Relaxed structures: Mg2Cd2SeTe3

Biaxial strain was applied to Mg2Cd2SeTe3 in the (001) plane. Positive strain is tensile. Indices refer to the conventional cell of the ordered crystal (Fmm2). On the tetragonal axes of the simpler crystal in which Mg and Cd aren't told apart, (001) is of the type {001}. The atoms and the rest of the lattice relaxed, so that the only stress is the imposed one.

Mg2Cd2SeTe3 (Fmm2), +0.8% biaxial strain in the (001) plane, relaxed in PBEsol (VASP):
{"group": "Fmm2", "cell": {"a": 9.066, "b": 9.093, "c": 12.476}, "sites": [["Cd", "8d", 0.2411, 0, 0.2543], ["Mg", "8c", 0, 0.2351, 0.4941], ["Se", "4a", 0, 0, 0.3776], ["Te", "4a", 0, 0, 0.8798], ["Te", "8b", 0.25, 0.25, 0.1229]]}

Mg2Cd2SeTe3 (Fmm2), +1.6% biaxial strain in the (001) plane, relaxed in PBEsol (VASP):
{"group": "Fmm2", "cell": {"a": 9.138, "b": 9.166, "c": 12.327}, "sites": [["Cd", "8d", 0.2411, 0, 0.7456], ["Mg", "8c", 0, 0.2352, 0.506], ["Se", "4a", 0, 0, 0.6223], ["Te", "4a", 0, 0, 0.12], ["Te", "8b", 0.25, 0.25, 0.3772]]}

Mg2Cd2SeTe3 (Fmm2), +2.4% biaxial strain in the (001) plane, relaxed in PBEsol (VASP):
{"group": "Fmm2", "cell": {"a": 9.21, "b": 9.238, "c": 12.175}, "sites": [["Cd", "8d", 0.2412, 0, 0.2545], ["Mg", "8c", 0, 0.2353, 0.4939], ["Se", "4a", 0, 0, 0.3778], ["Te", "4a", 0, 0, 0.8802], ["Te", "8b", 0.25, 0.25, 0.1226]]}

Mg2Cd2SeTe3 (Fmm2), +2.4% biaxial strain in the (001) plane, other dimensions held, relaxed in PBEsol (VASP):
{"group": "Fmm2", "cell": {"a": 9.21, "b": 9.238, "c": 12.621}, "sites": [["Cd", "8d", 0.2411, 0, 0.2542], ["Mg", "8c", 0, 0.2353, 0.4942], ["Se", "4a", 0, 0, 0.3775], ["Te", "4a", 0, 0, 0.8792], ["Te", "8b", 0.25, 0.25, 0.1232]]}
